Relaxed structures: Al4P3Sb

In Al4P3Sb, one P atom in 12 (site 2 of 3) was replaced by Si, S or Ge. All runs used one cell of 32 atoms, in which the atoms and the lattice relaxed.

Al4P3Sb (P1), relaxed in r2SCAN:
32
Lattice="-6.6209 -5.9848 -0.0005 -5.418 1.9953 -6.8163 1.2046 -7.9811 -6.8167" pbc="T T T"
Al -8.025 -9.976 -11.965
Sb -5.437 -5.986 -11.513
Al -4.725 -7.981 -10.042
Al -4.725 -3.991 -10.041
P -8.988 -9.975 -9.745
P -2.367 -7.981 -9.745
P -8.989 -5.985 -9.745
Al -8.378 -7.98 -8.521
Al -1.757 -5.986 -8.521
Al -8.378 -3.99 -8.521
P -6.018 -11.971 -8.082
P -6.018 -7.98 -8.082
P -6.019 -3.99 -8.082
Al -5.352 -9.976 -6.959
Al -5.352 -5.985 -6.958
Al -5.353 -1.995 -6.958
P -3.034 -9.976 -6.454
P -3.034 -5.985 -6.454
P -9.656 -3.989 -6.454
P -3.035 -1.995 -6.454
Al -2.607 -7.981 -5.148
Al -9.229 -5.985 -5.148
Al -2.607 -3.99 -5.148
Sb -6.64 -9.975 -4.697
Sb -6.64 -5.985 -4.697
Sb -6.641 -1.995 -4.697
Al -5.929 -7.98 -3.225
Al -5.929 -3.99 -3.225
P -3.571 -3.99 -2.928
Al -2.961 -1.995 -1.704
P -0.601 -1.995 -1.265
Al -6.556 -5.985 -0.142

Al4P3Sb (P1), relaxed in PBEsol:
32
Lattice="-6.6056 -5.972 -0.001 -5.4061 1.9912 -6.7999 1.2021 -7.965 -6.8005" pbc="T T T"
Al -8.012 -9.955 -11.938
Sb -5.427 -5.974 -11.487
Al -4.713 -7.965 -10.015
Al -4.714 -3.983 -10.014
P -8.965 -9.955 -9.721
P -2.359 -7.965 -9.72
P -8.966 -5.973 -9.72
Al -8.358 -7.964 -8.502
Al -1.751 -5.974 -8.501
Al -8.358 -3.982 -8.502
P -6.007 -11.946 -8.06
P -6.007 -7.964 -8.06
P -6.008 -3.982 -8.059
Al -5.337 -9.955 -6.945
Al -5.338 -5.973 -6.944
Al -5.339 -1.991 -6.944
P -3.023 -9.955 -6.441
P -3.024 -5.973 -6.441
P -9.631 -3.981 -6.441
P -3.024 -1.991 -6.44
Al -2.607 -7.964 -5.137
Al -9.214 -5.972 -5.138
Al -2.607 -3.982 -5.137
Sb -6.627 -9.955 -4.688
Sb -6.627 -5.973 -4.687
Sb -6.628 -1.991 -4.687
Al -5.914 -7.964 -3.215
Al -5.915 -3.982 -3.214
P -3.56 -3.982 -2.92
Al -2.953 -1.991 -1.701
P -0.603 -1.991 -1.259
Al -6.539 -5.972 -0.144

Si substituting for P (site 2 of 3) in Al4P3Sb (P1), 1 in 12, spin-polarized, relaxed in r2SCAN:
32
Lattice="-6.6985 -5.976 0.0027 -5.4868 2.0019 -6.8394 1.1807 -7.9233 -6.7845" pbc="T T T"
Al -8.171 -9.917 -11.954
Sb -5.532 -5.943 -11.519
Al -4.811 -3.918 -10.052
Al -4.838 -7.935 -10.007
P -9.164 -9.907 -9.75
P -9.104 -5.948 -9.751
P -2.486 -7.939 -9.725
Al -8.507 -7.944 -8.514
Al -1.862 -5.933 -8.511
Al -8.487 -3.96 -8.521
P -6.141 -7.913 -8.055
P -6.117 -3.957 -8.096
Si -6.183 -11.933 -8.032
Al -5.378 -9.896 -6.985
Al -5.421 -1.978 -6.97
Al -5.455 -5.925 -6.937
P -9.757 -3.998 -6.453
P -3.098 -1.971 -6.457
P -3.068 -9.91 -6.421
P -3.144 -5.946 -6.435
Al -2.647 -3.962 -5.162
Al -2.647 -7.924 -5.132
Al -9.36 -5.971 -5.13
Sb -6.736 -9.913 -4.742
Sb -6.758 -5.954 -4.664
Sb -6.746 -2.014 -4.724
Al -5.976 -7.942 -3.19
Al -5.933 -3.941 -3.167
P -3.574 -3.973 -2.935
Al -2.981 -1.98 -1.705
P -0.608 -2.016 -1.266
Al -6.588 -6.002 -0.149

Si substituting for P (site 2 of 3) in Al4P3Sb (P1), 1 in 12, spin-polarized, relaxed in PBEsol:
32
Lattice="-6.6883 -5.9596 0.0024 -5.4799 1.9977 -6.8229 1.1752 -7.8978 -6.7622" pbc="T T T"
Al -8.17 -9.886 -11.921
Sb -5.525 -5.925 -11.49
Al -4.841 -7.913 -9.972
Al -4.81 -3.898 -10.026
P -9.156 -9.876 -9.723
P -2.491 -7.915 -9.693
P -9.087 -5.93 -9.724
Al -8.496 -7.92 -8.491
Al -1.871 -5.913 -8.49
Al -8.474 -3.947 -8.5
P -6.113 -3.943 -8.073
Si -6.189 -11.898 -7.999
P -6.141 -7.888 -8.022
Al -5.361 -9.867 -6.973
Al -5.412 -1.97 -6.953
Al -5.452 -5.904 -6.914
P -3.058 -9.88 -6.403
P -3.142 -5.928 -6.419
P -9.738 -3.988 -6.439
P -3.093 -1.962 -6.441
Al -2.648 -3.949 -5.151
Al -2.645 -7.898 -5.117
Al -9.352 -5.954 -5.114
Sb -6.727 -9.88 -4.739
Sb -6.742 -2.014 -4.714
Sb -6.753 -5.929 -4.645
Al -5.964 -7.92 -3.179
Al -5.922 -3.925 -3.144
P -3.563 -3.96 -2.927
Al -2.972 -1.973 -1.702
P -0.61 -2.009 -1.26
Al -6.569 -5.987 -0.153

S substituting for P (site 2 of 3) in Al4P3Sb (P1), 1 in 12, relaxed in r2SCAN:
32
Lattice="-6.6045 -5.9929 0.002 -5.3954 1.9908 -6.7756 1.2102 -7.9986 -6.795" pbc="T T T"
Al -7.995 -10.008 -11.91
Sb -5.423 -5.987 -11.48
Al -4.679 -7.974 -10.002
Al -4.684 -4.019 -9.98
P -8.931 -9.997 -9.688
P -2.324 -7.994 -9.7
P -8.948 -6.006 -9.691
Al -8.349 -7.994 -8.467
Al -1.816 -6.001 -8.482
Al -8.337 -4.013 -8.479
S -5.984 -11.992 -8.053
P -5.992 -7.986 -8.056
P -5.99 -4.002 -8.037
Al -5.322 -9.934 -6.911
Al -5.325 -5.993 -6.927
Al -5.33 -2.013 -6.917
P -3.019 -10.012 -6.436
P -3.01 -6.001 -6.409
P -9.619 -3.987 -6.426
P -3.018 -2.002 -6.416
Al -2.622 -8.012 -5.133
Al -9.221 -5.994 -5.135
Al -2.619 -3.996 -5.124
Sb -6.63 -10.016 -4.682
Sb -6.633 -6.002 -4.666
Sb -6.621 -1.986 -4.649
Al -5.898 -8.01 -3.225
Al -5.88 -4.002 -3.242
P -3.554 -3.998 -2.896
Al -2.95 -2.002 -1.691
P -0.599 -2.009 -1.276
Al -6.524 -6.059 -0.129

S substituting for P (site 2 of 3) in Al4P3Sb (P1), 1 in 12, relaxed in PBEsol:
32
Lattice="-6.587 -5.9819 0.0022 -5.3806 1.9868 -6.7562 1.2079 -7.9848 -6.7771" pbc="T T T"
Al -7.978 -9.991 -11.878
Sb -5.413 -5.974 -11.452
Al -4.66 -7.954 -9.972
Al -4.667 -4.014 -9.948
P -8.9 -9.978 -9.659
P -2.309 -7.979 -9.672
P -8.921 -5.996 -9.662
Al -1.802 -5.991 -8.457
Al -8.312 -4.007 -8.457
Al -8.325 -7.98 -8.444
S -5.971 -11.97 -8.027
P -5.977 -7.969 -8.034
P -5.975 -3.996 -8.011
Al -5.308 -9.92 -6.898
Al -5.306 -5.983 -6.909
Al -5.313 -2.01 -6.898
P -3.008 -9.997 -6.421
P -2.996 -5.992 -6.39
P -9.589 -3.978 -6.411
P -3.005 -1.999 -6.399
Al -2.625 -8.002 -5.121
Al -9.206 -5.982 -5.124
Al -2.621 -3.989 -5.109
Sb -6.617 -10.002 -4.67
Sb -6.62 -5.993 -4.656
Sb -6.604 -1.978 -4.634
Al -5.881 -7.998 -3.216
Al -5.866 -3.996 -3.229
P -3.541 -3.991 -2.883
Al -2.941 -1.998 -1.687
P -0.599 -2.008 -1.271
Al -6.506 -6.044 -0.135

Ge substituting for P (site 2 of 3) in Al4P3Sb (P1), 1 in 12, relaxed in r2SCAN:
32
Lattice="-6.6979 -5.9813 -0.0025 -5.4894 2.0012 -6.8301 1.1889 -7.9457 -6.7884" pbc="T T T"
Al -8.168 -9.942 -11.954
Sb -5.527 -5.962 -11.516
Al -4.808 -3.937 -10.051
Al -4.831 -7.961 -10.011
P -9.161 -9.927 -9.751
P -2.48 -7.962 -9.726
P -9.102 -5.962 -9.747
Al -8.505 -7.96 -8.514
Al -1.872 -5.952 -8.511
Al -8.485 -3.972 -8.518
P -6.136 -7.923 -8.057
P -6.114 -3.968 -8.093
Ge -6.182 -11.952 -8.034
Al -5.372 -9.902 -6.982
Al -5.421 -1.991 -6.965
Al -5.453 -5.939 -6.938
P -3.096 -1.978 -6.451
P -3.06 -9.929 -6.425
P -3.142 -5.96 -6.433
P -9.756 -4.006 -6.45
Al -2.641 -3.972 -5.163
Al -2.64 -7.941 -5.136
Al -9.355 -5.98 -5.13
Sb -6.731 -9.93 -4.74
Sb -6.754 -5.964 -4.665
Sb -6.75 -2.014 -4.717
Al -5.973 -7.96 -3.198
Al -5.923 -3.957 -3.184
P -3.567 -3.979 -2.936
Al -2.982 -1.982 -1.704
P -0.607 -2.025 -1.265
Al -6.582 -6.023 -0.155

Ge substituting for P (site 2 of 3) in Al4P3Sb (P1), 1 in 12, relaxed in PBEsol:
32
Lattice="-6.6877 -5.9675 -0.0031 -5.4827 1.9977 -6.8104 1.1845 -7.9253 -6.7645" pbc="T T T"
Al -8.166 -9.918 -11.917
Sb -5.518 -5.946 -11.484
Al -4.835 -7.943 -9.975
Al -4.807 -3.92 -10.023
P -9.152 -9.9 -9.72
P -2.486 -7.943 -9.691
P -9.085 -5.947 -9.716
Al -8.493 -7.94 -8.488
Al -1.884 -5.935 -8.488
Al -8.471 -3.961 -8.494
P -6.11 -3.957 -8.067
Ge -6.189 -11.925 -7.996
P -6.136 -7.901 -8.023
Al -5.352 -9.877 -6.97
Al -5.451 -5.921 -6.912
Al -5.413 -1.986 -6.944
P -3.049 -9.905 -6.404
P -3.142 -5.945 -6.414
P -9.735 -3.998 -6.433
P -3.092 -1.971 -6.433
Al -2.641 -3.961 -5.15
Al -2.637 -7.919 -5.12
Al -9.346 -5.967 -5.111
Sb -6.721 -9.902 -4.738
Sb -6.747 -2.016 -4.704
Sb -6.748 -5.943 -4.642
Al -5.96 -7.942 -3.187
Al -5.91 -3.943 -3.16
P -3.555 -3.969 -2.926
Al -2.972 -1.976 -1.701
P -0.608 -2.022 -1.26
Al -6.562 -6.015 -0.161
